Relaxed structures: CrCTe

The amount of N in CrCTe was varied, by putting it in place of one C atom in cells of 24 and 12 atoms. In each cell the atoms and the lattice relaxed.

N substituting for C in CrCTe (Pmn21), 12.5% N, spin-polarized, relaxed in PBE (Quantum ESPRESSO):
24
Lattice="0 4.752 5.7825 0 -4.7697 5.7974 6.7702 -4.7608 0.0074" pbc="T T T"
C 0 -0.272 2.131
Cr 5.065 -4.269 3.011
Cr 1.705 0.492 3.004
Te 3.381 -1.984 3.541
Te 0 2.713 3.542
Te 0 -1.941 3.561
C 1.689 -4.501 5.017
C 1.684 0.28 5.044
C 5.081 0.259 5.01
C 5.086 -4.481 5.052
Cr 3.388 -5.278 5.903
Cr 0 -0.549 5.927
Cr 3.382 -0.517 5.896
Cr 0 4.24 5.88
Te 5.064 -7.578 6.445
Te 1.706 -2.817 6.438
Te 5.085 -2.761 6.429
Te 1.685 2 6.421
C 3.407 -5.057 7.936
C 3.363 -0.296 7.928
N 0 -0.327 8.005
Cr 5.087 -4.211 8.786
Cr 1.684 0.55 8.778
Te 3.389 -1.993 9.331

N substituting for C in CrCTe (Pmn21), 25% N, spin-polarized, relaxed in PBE (Quantum ESPRESSO):
12
Lattice="-3.3791 4.7958 -0.0088 -3.3791 -4.7958 0.0088 3.3791 -0.0104 5.7803" pbc="T T T"
Cr -3.379 -0.58 0.13
Cr -3.379 4.269 0.087
Te -1.675 -2.806 0.632
Te -1.704 1.99 0.623
C 0 -0.263 2.127
N -3.379 -0.326 2.213
Cr -1.685 -4.226 2.994
Cr -1.694 0.57 2.985
Te 0 -1.95 3.532
Te 0 2.745 3.542
C -1.681 0.263 5.018
C 1.681 0.263 5.018
